Relaxed structures: In2GaAlN4

One point defect at a time was put into In2GaAlN4: Al vacancy; In-on-Ga antisite; Ga-on-In antisite (site 2 of 2). The perfect cell has 32 atoms. Its lattice was held, and the atoms relaxed.

A neutral Al vacancy in In2GaAlN4 (P3m1), 32-atom cell, spin-polarized, relaxed in PBEsol (VASP):
{"group": "P3m1", "cell": {"a": 6.661, "c": 10.95}, "sites": [["Al", "3d", 0.0026, 0.5013, 0.2527], ["Ga", "1a", 0, 0, 0.7502], ["Ga", "3d", 0.5002, 0.0003, 0.7509], ["In", "1b", "1/3", "2/3", 0.0035], ["In", "1b", "1/3", "2/3", 0.5016], ["In", "3d", 0.3309, 0.1655, 0.4973], ["In", "3d", 0.3339, 0.1669, 0.0046], ["N", "1a", 0, 0, 0.4257], ["N", "1a", 0, 0, 0.9273], ["N", "1b", "1/3", "2/3", 0.2029], ["N", "1b", "1/3", "2/3", 0.6976], ["N", "3d", 0.0005, 0.5003, 0.9254], ["N", "3d", 0.002, 0.501, 0.4235], ["N", "3d", 0.3341, 0.167, 0.697], ["N", "3d", 0.3877, 0.1938, 0.1953]]}

A neutral In-on-Ga antisite in In2GaAlN4 (P3m1), 32-atom cell, relaxed in PBEsol (VASP):
{"group": "P3m1", "cell": {"a": 6.661, "c": 10.95}, "sites": [["Al", "1a", 0, 0, 0.251], ["Al", "3d", 0.0014, 0.5007, 0.2511], ["Ga", "3d", 0.5015, 0.0031, 0.7499], ["In", "1a", 0, 0, 0.7509], ["In", "1b", "1/3", "2/3", 0.001], ["In", "1b", "1/3", "2/3", 0.5004], ["In", "3d", 0.336, 0.168, 0.4951], ["In", "3d", 0.3385, 0.1693, 0.0067], ["N", "1a", 0, 0, 0.4219], ["N", "1a", 0, 0, 0.9426], ["N", "1b", "1/3", "2/3", 0.2001], ["N", "1b", "1/3", "2/3", 0.698], ["N", "3d", 0.0034, 0.5017, 0.4206], ["N", "3d", 0.3348, 0.1674, 0.2043], ["N", "3d", 0.3532, 0.1766, 0.6912], ["N", "3d", 0.5004, 0.0009, 0.9256]]}

A neutral Ga-on-In antisite (site 2 of 2) in In2GaAlN4 (P3m1), 32-atom cell, relaxed in PBEsol (VASP):
{"group": "P3m1", "cell": {"a": 6.661, "c": 10.95}, "sites": [["Al", "1c", "2/3", "1/3", 0.2513], ["Al", "3d", 0.1658, 0.3317, 0.2471], ["Ga", "1a", 0, 0, 0.0007], ["Ga", "1c", "2/3", "1/3", 0.7512], ["Ga", "3d", 0.1649, 0.3297, 0.7548], ["In", "1a", 0, 0, 0.4984], ["In", "3d", 0.0019, 0.5009, 0.4983], ["In", "3d", 0.5001, 0.0002, 0.0028], ["N", "1a", 0, 0, 0.187], ["N", "1a", 0, 0, 0.6966], ["N", "1c", "2/3", "1/3", 0.4229], ["N", "1c", "2/3", "1/3", 0.9262], ["N", "3d", 0.0021, 0.501, 0.6989], ["N", "3d", 0.1563, 0.3125, 0.933], ["N", "3d", 0.1659, 0.3318, 0.419], ["N", "3d", 0.5003, 0.0006, 0.2014]]}
